Relaxed structures: Rb2Ti6O13

One point defect at a time was put into Rb2Ti6O13: O vacancy (site 6 of 7); Ti vacancy (site 1 of 3); O interstitial. The perfect cell has 42 atoms. Its lattice was held, and the atoms relaxed.

Rb2Ti6O13 (C2/m), relaxed in HSE06:
{"group": "C2/m", "cell": {"a": 15.983, "b": 3.8, "c": 9.1, "beta": 100.78}, "sites": [["O", "2a", 0, 0, 0], ["O", "4i", 0.0833, 0, 0.2885], ["O", "4i", 0.1399, 0, 0.6139], ["O", "4i", 0.1419, 0.5, 0.109], ["O", "4i", 0.1692, 0, 0.9155], ["O", "4i", 0.204, 0.5, 0.4283], ["O", "4i", 0.2381, 0, 0.2373], ["Rb", "4i", 0.0442, 0.5, 0.7451], ["Ti", "4i", 0.1143, 0, 0.0949], ["Ti", "4i", 0.1749, 0, 0.4374], ["Ti", "4i", 0.2338, 0, 0.781]]}

Rb2Ti6O13 (C2/m), relaxed in PBEsol:
{"group": "C2/m", "cell": {"a": 15.884, "b": 3.804, "c": 9.087, "beta": 100.32}, "sites": [["O", "2a", 0, 0, 0], ["O", "4i", 0.0815, 0, 0.2904], ["O", "4i", 0.139, 0, 0.6164], ["O", "4i", 0.141, 0.5, 0.1108], ["O", "4i", 0.1699, 0, 0.918], ["O", "4i", 0.2033, 0.5, 0.4282], ["O", "4i", 0.2382, 0, 0.2393], ["Rb", "4i", 0.0455, 0.5, 0.7516], ["Ti", "4i", 0.1146, 0, 0.0958], ["Ti", "4i", 0.1741, 0, 0.4375], ["Ti", "4i", 0.2343, 0, 0.7791]]}

A neutral O vacancy (site 6 of 7) in Rb2Ti6O13 (C2/m), 42-atom cell, relaxed in HSE06:
41
Lattice="0 -7.6006 0 7.9917 -1.9002 -0.0231 -1.676 -3.8003 8.9444" pbc="T T T"
O 7.984 -5.702 -0.011
O 5.132 -5.712 0.725
O 5.14 -1.889 0.729
Ti 1.666 -3.798 0.848
Ti 1.663 -7.602 0.872
O 2.078 -5.697 0.985
O 2.092 -1.904 0.97
Ti 3.885 -5.712 1.938
Ti 3.891 -1.888 1.94
O 3.387 -7.601 2.09
O 3.42 -3.8 2.135
Rb 6.866 -7.593 2.24
Rb 6.827 -3.808 2.27
O 0.822 -7.616 2.541
O 0.848 -3.786 2.594
O 5.098 -9.42 3.438
O 5.086 -5.782 3.435
O 2.55 -9.48 3.848
Ti 2.052 -7.603 3.904
O 2.532 -5.72 3.853
Ti 2.069 -3.796 3.906
Ti 4.236 -9.515 5.015
Ti 4.224 -5.686 5.014
O 3.781 -3.8 5.092
O 1.283 -7.615 5.509
O 1.215 -3.784 5.486
O 5.465 -9.4 6.338
O 5.455 -5.806 6.327
Rb -0.568 -9.504 6.651
Rb -0.497 -5.698 6.659
O 2.93 -9.484 6.789
O 2.914 -5.717 6.786
Ti 2.435 -11.398 6.971
Ti 2.437 -7.603 7.037
O 4.265 -11.401 7.913
O 4.21 -7.601 7.987
Ti 4.663 -9.496 8.068
Ti 4.67 -5.705 8.067
O 1.192 -11.391 8.173
O 1.122 -7.611 8.196
O 6.317 -5.696 8.895

A neutral O vacancy (site 6 of 7) in Rb2Ti6O13 (C2/m), 42-atom cell, relaxed in PBEsol:
41
Lattice="0 -7.6081 0 7.9418 -1.902 0.005 -1.6341 -3.8041 8.9392" pbc="T T T"
O 7.93 -5.707 0.024
O 5.091 -5.718 0.72
O 5.103 -1.891 0.725
Ti 1.666 -7.609 0.882
Ti 1.66 -3.801 0.865
O 2.051 -5.702 1.013
O 2.067 -1.906 0.994
Ti 3.855 -5.718 1.97
Ti 3.864 -1.89 1.972
O 3.371 -7.608 2.124
Rb 6.824 -7.6 2.203
O 3.41 -3.803 2.166
Rb 6.779 -3.813 2.237
O 0.782 -7.627 2.565
O 0.819 -3.787 2.616
O 5.099 -9.415 3.438
O 5.085 -5.802 3.435
O 2.541 -9.488 3.857
Ti 2.029 -7.611 3.9
O 2.52 -5.726 3.86
Ti 2.062 -3.8 3.913
Ti 4.244 -9.538 5.032
Ti 4.231 -5.679 5.03
O 3.8 -3.804 5.105
O 1.281 -7.623 5.529
O 1.213 -3.787 5.511
O 5.486 -9.405 6.341
O 5.476 -5.819 6.329
Rb -0.531 -9.512 6.7
Rb -0.457 -5.704 6.712
O 2.938 -9.492 6.78
O 2.921 -5.724 6.778
Ti 2.456 -11.409 6.964
Ti 2.459 -7.61 7.037
O 4.287 -11.412 7.912
O 4.229 -7.608 7.989
Ti 4.658 -9.506 8.081
Ti 4.668 -5.709 8.08
O 1.214 -11.401 8.198
O 1.134 -7.621 8.211
O 6.312 -5.701 8.919

A neutral O vacancy (site 6 of 7) in Rb2Ti6O13 (C2/m), 42-atom cell, relaxed in r2SCAN:
41
Lattice="0 -7.6242 0 7.9871 -1.9061 -0.0052 -1.6548 -3.8121 8.972" pbc="T T T"
O 7.977 -5.719 0.011
O 5.123 -5.73 0.722
O 5.133 -1.895 0.727
Ti 1.668 -7.626 0.88
Ti 1.667 -3.81 0.86
O 2.065 -5.715 1.005
O 2.081 -1.91 0.988
Ti 3.881 -5.73 1.962
Ti 3.889 -1.894 1.964
O 3.39 -7.624 2.117
Rb 6.864 -7.616 2.217
O 3.426 -3.811 2.16
Rb 6.82 -3.821 2.251
O 0.803 -7.641 2.566
O 0.835 -3.796 2.618
O 5.117 -9.444 3.447
O 5.103 -5.805 3.444
O 2.556 -9.509 3.867
Ti 2.043 -7.627 3.918
O 2.536 -5.738 3.87
Ti 2.068 -3.808 3.925
Ti 4.258 -9.554 5.041
Ti 4.246 -5.696 5.04
O 3.802 -3.812 5.12
O 1.286 -7.639 5.543
O 1.218 -3.795 5.522
O 5.495 -9.428 6.363
O 5.485 -5.827 6.352
Rb -0.548 -9.532 6.708
Rb -0.473 -5.716 6.724
O 2.944 -9.512 6.809
O 2.927 -5.736 6.807
Ti 2.455 -11.433 6.993
Ti 2.457 -7.627 7.063
O 4.295 -11.436 7.942
O 4.238 -7.625 8.017
Ti 4.677 -9.525 8.104
Ti 4.685 -5.722 8.104
O 1.211 -11.425 8.219
O 1.135 -7.637 8.238
O 6.335 -5.714 8.942

A neutral Ti vacancy (site 1 of 3) in Rb2Ti6O13 (C2/m), 42-atom cell, spin-polarized, relaxed in HSE06:
41
Lattice="0 -7.6006 0 7.9917 -1.9002 -0.0231 -1.676 -3.8003 8.9444" pbc="T T T"
O 7.968 -5.612 -0.02
O 7.722 -9.473 0.097
O 2.184 -6.566 0.156
O 4.976 -1.842 0.734
O 5.173 -5.716 0.815
Ti 1.711 -3.529 0.819
O 2.104 -1.884 0.962
Ti 3.812 -9.384 1.992
O 3.309 -3.904 2.06
Rb 6.954 -3.699 2.133
Rb 6.889 -7.649 2.155
Ti 4.098 -5.713 2.189
O 3.504 -7.522 2.285
O 0.815 -3.871 2.547
O 0.584 -7.53 3.013
O 5.121 -9.557 3.439
O 5.277 -5.628 3.559
O 2.558 -9.531 3.794
Ti 2.012 -7.573 3.817
O 2.634 -5.669 3.809
Ti 2.033 -3.826 3.812
Ti 4.295 -9.425 4.999
Ti 4.304 -5.798 5.127
O 3.871 -7.601 5.156
O 3.808 -3.799 5.163
O 1.25 -3.809 5.481
O 1.306 -7.566 5.584
Rb -0.591 -9.434 6.262
O 5.461 -9.488 6.354
O 5.495 -5.683 6.386
Rb -0.542 -5.666 6.725
Ti 2.741 -3.794 6.662
O 2.857 -9.504 6.797
O 2.837 -5.682 6.778
Ti 2.383 -7.631 7.018
O 4.177 -11.349 7.943
O 4.173 -7.623 7.98
Ti 4.669 -9.449 8.132
Ti 4.63 -5.693 8.199
O 1.087 -7.79 8.256
O 0.979 -11.161 8.358

A neutral Ti vacancy (site 1 of 3) in Rb2Ti6O13 (C2/m), 42-atom cell, spin-polarized, relaxed in PBEsol:
41
Lattice="0 -7.6081 0 7.9418 -1.902 0.005 -1.6341 -3.8041 8.9392" pbc="T T T"
O 7.73 -9.436 0.086
O 2.274 -6.627 0.149
O 4.959 -1.843 0.73
O 5.131 -5.715 0.804
Ti 1.698 -3.541 0.846
O 2.072 -1.873 0.975
Ti 3.781 -9.396 2.004
Rb 6.836 -7.654 2.136
O 3.293 -3.892 2.084
Rb 6.907 -3.692 2.119
Ti 4.048 -5.715 2.194
O 3.476 -7.532 2.301
O 0.782 -3.874 2.558
O 0.55 -7.531 3.007
O 5.101 -9.567 3.432
O 5.256 -5.633 3.546
O 2.526 -9.534 3.81
Ti 1.985 -7.582 3.834
O 2.603 -5.673 3.821
Ti 2.006 -3.82 3.837
Ti 4.282 -9.44 5.008
Ti 4.286 -5.795 5.121
O 3.855 -7.606 5.175
O 3.794 -3.799 5.16
O 1.222 -3.804 5.507
O 1.281 -7.572 5.601
O 5.468 -9.5 6.355
O 5.496 -5.677 6.383
Rb -0.554 -9.45 6.473
Ti 2.726 -3.799 6.684
O 2.863 -9.507 6.803
Rb -0.518 -5.662 6.784
O 2.831 -5.688 6.786
Ti 2.406 -7.632 7.017
O 4.194 -11.361 7.947
O 4.209 -7.616 7.982
Ti 4.663 -9.456 8.136
Ti 4.645 -5.688 8.191
O 1.131 -7.813 8.288
O 1.152 -11.261 8.36
O 6.293 -9.439 8.94

A neutral Ti vacancy (site 1 of 3) in Rb2Ti6O13 (C2/m), 42-atom cell, spin-polarized, relaxed in r2SCAN:
41
Lattice="0 -7.6242 0 7.9871 -1.9061 -0.0052 -1.6548 -3.8121 8.972" pbc="T T T"
O 7.76 -9.478 0.078
O 2.258 -6.609 0.168
O 4.985 -1.847 0.734
O 5.162 -5.731 0.806
Ti 1.708 -3.548 0.837
O 2.09 -1.883 0.969
Ti 3.806 -9.413 2.002
Rb 6.873 -7.669 2.147
O 3.31 -3.908 2.078
Rb 6.947 -3.706 2.131
Ti 4.081 -5.727 2.194
O 3.502 -7.547 2.302
O 0.799 -3.883 2.561
O 0.573 -7.546 3.007
O 5.125 -9.587 3.445
O 5.281 -5.643 3.559
O 2.547 -9.558 3.814
Ti 1.998 -7.598 3.841
O 2.623 -5.685 3.831
Ti 2.019 -3.832 3.843
Ti 4.304 -9.457 5.02
Ti 4.309 -5.811 5.135
O 3.87 -7.623 5.183
O 3.809 -3.809 5.182
O 1.235 -3.814 5.518
O 1.292 -7.592 5.611
Rb -0.573 -9.474 6.449
O 5.482 -9.514 6.375
O 5.506 -5.699 6.404
Ti 2.74 -3.807 6.701
O 2.87 -9.53 6.826
Rb -0.523 -5.671 6.804
O 2.837 -5.7 6.812
Ti 2.403 -7.65 7.039
O 4.205 -11.386 7.97
O 4.209 -7.638 8.01
Ti 4.682 -9.477 8.161
Ti 4.657 -5.707 8.223
O 1.119 -7.826 8.303
O 1.098 -11.239 8.402
O 6.316 -9.46 8.963

A neutral O interstitial in Rb2Ti6O13 (C2/m), 42-atom cell, relaxed in HSE06:
43
Lattice="0 -7.6006 0 7.9917 -1.9002 -0.0231 -1.676 -3.8003 8.9444" pbc="T T T"
O 7.986 -9.481 -0.024
O 5.133 -1.91 0.731
Ti 1.733 -7.599 0.816
O 5.171 -5.692 0.82
Ti 1.713 -3.803 0.826
O 2.165 -5.699 0.969
O 2.055 -1.901 0.961
Ti 3.915 -5.697 2.017
Ti 3.885 -1.903 1.954
Rb 6.962 -7.675 2.069
O 3.373 -7.627 2.072
O 3.353 -3.774 2.085
Rb 6.998 -3.73 2.075
O 0.868 -7.57 2.571
O 0.833 -3.831 2.571
O 5.08 -9.506 3.444
O 5.186 -6.4 3.526
O 5.185 -4.986 3.526
O 2.511 -9.502 3.825
O 2.612 -5.699 3.801
Ti 2.043 -7.603 3.905
Ti 2.026 -3.797 3.894
Ti 4.224 -9.503 5.029
Ti 4.224 -5.696 5.095
O 3.702 -7.633 5.187
O 3.692 -3.767 5.19
O 1.175 -7.577 5.476
O 1.168 -3.824 5.473
O 5.435 -9.508 6.36
O 5.474 -5.693 6.353
Rb -0.555 -9.493 6.616
Rb -0.57 -5.708 6.632
O 2.933 -5.701 6.767
Ti 2.425 -11.391 6.944
O 2.859 -9.501 6.853
Ti 2.427 -7.61 6.954
O 4.209 -11.4 7.972
O 4.225 -7.602 7.967
Ti 4.657 -9.505 8.099
Ti 4.654 -5.699 8.103
O 1.143 -11.425 8.155
O 1.149 -7.577 8.162
O 6.312 -9.524 8.917

A neutral O interstitial in Rb2Ti6O13 (C2/m), 42-atom cell, relaxed in PBEsol:
43
Lattice="0 -7.6081 0 7.9418 -1.902 0.005 -1.6341 -3.8041 8.9392" pbc="T T T"
O 5.094 -1.913 0.724
Ti 1.723 -7.606 0.833
O 5.141 -5.697 0.818
Ti 1.704 -3.806 0.844
O 2.145 -5.705 0.995
O 2.023 -1.903 0.986
Rb 6.915 -7.685 2.033
Ti 3.888 -5.702 2.048
Rb 6.954 -3.732 2.041
Ti 3.856 -1.905 1.982
O 3.357 -7.635 2.109
O 3.335 -3.777 2.121
O 0.834 -7.575 2.593
O 0.797 -3.838 2.592
O 5.084 -9.517 3.439
O 5.185 -6.412 3.524
O 5.184 -4.984 3.523
O 2.496 -9.511 3.836
O 2.594 -5.704 3.816
Ti 2.031 -7.612 3.913
Ti 2.012 -3.8 3.902
Ti 4.231 -9.512 5.04
Ti 4.225 -5.702 5.102
O 3.711 -7.642 5.193
O 3.7 -3.77 5.196
O 1.17 -7.584 5.506
O 1.162 -3.828 5.502
O 5.455 -9.518 6.362
O 5.495 -5.698 6.352
Rb -0.516 -9.501 6.68
Rb -0.534 -5.714 6.696
O 2.939 -5.706 6.765
Ti 2.444 -11.402 6.938
O 2.867 -9.51 6.851
Ti 2.445 -7.618 6.949
O 4.228 -11.412 7.973
O 4.245 -7.61 7.966
Ti 4.649 -9.514 8.109
Ti 4.649 -5.704 8.103
O 1.172 -11.439 8.182
O 1.176 -7.582 8.19
O 6.307 -13.291 8.939
O 6.306 -9.536 8.939

A neutral O interstitial in Rb2Ti6O13 (C2/m), 42-atom cell, relaxed in r2SCAN:
43
Lattice="0 -7.6242 0 7.9871 -1.9061 -0.0052 -1.6548 -3.8121 8.972" pbc="T T T"
O 5.125 -1.917 0.728
Ti 1.732 -7.622 0.827
O 5.17 -5.709 0.821
Ti 1.712 -3.815 0.838
O 2.158 -5.717 0.987
O 2.039 -1.907 0.979
Ti 3.913 -5.714 2.041
Ti 3.881 -1.909 1.977
O 3.377 -7.652 2.099
Rb 6.955 -7.701 2.052
O 3.354 -3.785 2.112
Rb 6.993 -3.74 2.059
O 0.854 -7.592 2.593
O 0.815 -3.845 2.593
O 5.102 -9.537 3.451
O 5.204 -6.426 3.54
O 5.203 -4.993 3.539
O 2.512 -9.532 3.844
O 2.611 -5.716 3.824
Ti 2.041 -7.628 3.925
Ti 2.021 -3.809 3.914
Ti 4.245 -9.532 5.052
Ti 4.241 -5.713 5.116
O 3.719 -7.659 5.21
O 3.707 -3.778 5.213
O 1.175 -7.601 5.514
O 1.168 -3.835 5.51
O 5.463 -9.538 6.384
O 5.501 -5.71 6.376
Rb -0.533 -9.522 6.685
Rb -0.551 -5.726 6.7
O 2.945 -5.719 6.791
O 2.872 -9.53 6.879
Ti 2.444 -11.426 6.965
Ti 2.445 -7.634 6.976
O 4.237 -11.435 8.002
O 4.255 -7.626 7.995
Ti 4.669 -9.534 8.134
Ti 4.668 -5.716 8.133
O 1.166 -11.463 8.201
O 1.171 -7.598 8.209
O 6.332 -13.32 8.961
O 6.331 -9.556 8.96
